Computed properties of SrAu2InSn (Imm2)

This crystal was modelled from SrAg2GaSn (Imm2) by replacing Ag by Au, then replacing Ga by In.

Method
Our DFT code relaxed the cell in r2SCAN, with our DFT code's soft PAW datasets, plane waves to 500 eV, Gaussian smearing of 0.1 eV. A copy was also relaxed with the hybrid HSE06 (our DFT code), PBEsol (our DFT code) and the machine-learned potential PET-OMat-S.

Computing times, on virtual CPUs of a shared AMD EPYC server
Method | k-points | One run
r2SCAN (our DFT code) | 10×10×10 | 2.9 min on 1 CPU
PBEsol (our DFT code) | 10×10×10 | 91 s on 1 CPU
r2SCAN+rVV10 (our DFT code) | 10×10×10 | 88 s on 1 CPU
OFR2 (VASP) | 10×10×10 | not given
HSE06 (our DFT code) | 8×8×8 | 62 s on 8 CPUs
HSE03 (our DFT code) | 8×8×8 | 56 s on 8 CPUs
PET-OMat-S | n/a | under 1 s on 1 CPU
One run is the wall time to compute the 5-atom cell from scratch, at fixed geometry with those k-points, plus any analysis of its bands, orbitals and charges, which differs between methods.

A machine-learned potential finds that this structure, once disturbed, distorts and gains at least 6 meV per atom. HSE06 tends to make a metal's bands too wide and its moments too large, so a GGA is often nearer to measurement. The density of states is a broadened average over interpolated bands, and can be 20% or more from the value at the Fermi level itself.

Structure
{"space_group": "Imm2 (No. 44)", "abc_angstrom": [4.419, 4.533, 12.493], "angles": [90, 90, 90], "sites": [["In", "2a", 0, 0, 0.6082], ["Sr", "2a", 0, 0, 0.9819], ["Au", "2a", 0, 0, 0.394], ["Au", "2b", 0, 0.5, 0.2444], ["Sn", "2b", 0.5, 0, 0.2563]]}

Properties
Formation energy (eV/atom): r2SCAN gives −0.521, HSE06 gives −0.476, PBEsol gives −0.489, PET-OMat-S gives −0.491
Volume per atom (Å³): r2SCAN gives 25.02, HSE06 gives 25.27, PBEsol gives 24.27, PET-OMat-S gives 25.88
Bulk modulus (GPa): PBEsol gives 66
Density of states at E_F (states/eV per atom): r2SCAN gives 0.45, HSE06 gives 0.40, PBEsol gives 0.41
Shear modulus (GPa): PBEsol gives 14
Debye temperature from elasticity (K): PBEsol gives 138

It has no band gap in r2SCAN. It has none in HSE06 or HSE03 either.

Stability
At 0 K, r2SCAN finds no imaginary vibration at the zone centre, though the hybrid HSE03 in our DFT code finds it unstable against strain.